Crystal record: InGa5N3PAs2 (Cm)

InGa5N3PAs2 was derived from In6N3PAs2 (P31m; itself made from InN by substitution) by replacing 83.3% of the In by Ga in an ordered pattern.

Method
r2SCAN: meta-GGA DFT (VASP), gave the structure
PBEsol: plane-wave DFT (VASP), relaxed for itself
PET-OMAD-S: machine-learned potential, relaxed for itself

Computing times, on virtual CPUs of a shared Intel Xeon server
Method | k-points | One run
r2SCAN (VASP) | 6×6×5 | 3.1 min on 8 CPUs
PBEsol (VASP) | 6×6×5 | 3.1 min on 4 CPUs
MS-B86bl (VASP) | 6×6×5 | 4.3 min on 6 CPUs
HSE06 (VASP) | 6×6×6 | 2.3 h on 16 CPUs
PET-OMAD-S | n/a | under 1 s on 1 CPU
One run is the wall time to compute the 12-atom cell from scratch, at fixed geometry with those k-points, plus any analysis of its bands, orbitals and charges, which differs between methods. HSE06 (VASP) takes its exact exchange from every second k-point along each axis.

The formation energy's elemental references include orthorhombic P. The density of states is a broadened average over interpolated bands, and can be 20% or more from the value at the Fermi level itself.

Structure
The crystal is monoclinic (Cm). Its primitive cell in extended XYZ format, in Å:
12
Lattice="6.2566 -0.001 -0.0049 -3.1291 5.4179 -0.0049 -0.0048 -0.0084 6.0698" pbc="T T T"
N 1.061 5.411 0.763
N 1.031 1.786 0.614
N 4.156 3.624 0.763
P 3.055 5.292 3.836
As -0.072 3.735 3.855
As 3.271 1.805 3.855
Ga 4.227 -0.004 2.721
Ga -0.005 3.613 0.224
Ga 3.118 5.401 0.149
Ga -2.116 3.659 2.721
Ga 3.132 1.802 0.224
In 1.018 1.763 2.784

Properties
Property | r2SCAN | PBEsol | PET-OMAD-S
Formation energy (eV/atom) | −0.110 | −0.047 | −0.052
Volume per atom (Å³) | 17.14 | 16.98 | 16.99
Bulk modulus (GPa) | n/a | n/a | 92
Density of states within 0.4 eV of E_F (states/eV per atom) | 0.11 | 0.15 | n/a

It has no band gap in r2SCAN. It has none in HSE06 either.

Stability
At 0 K, PET-OMAD-S finds no imaginary vibration at the zone centre. Its r2SCAN energy of mixing from In6N3PAs2 and Ga6N3PAs2 in the P31m structure is +73 meV/atom.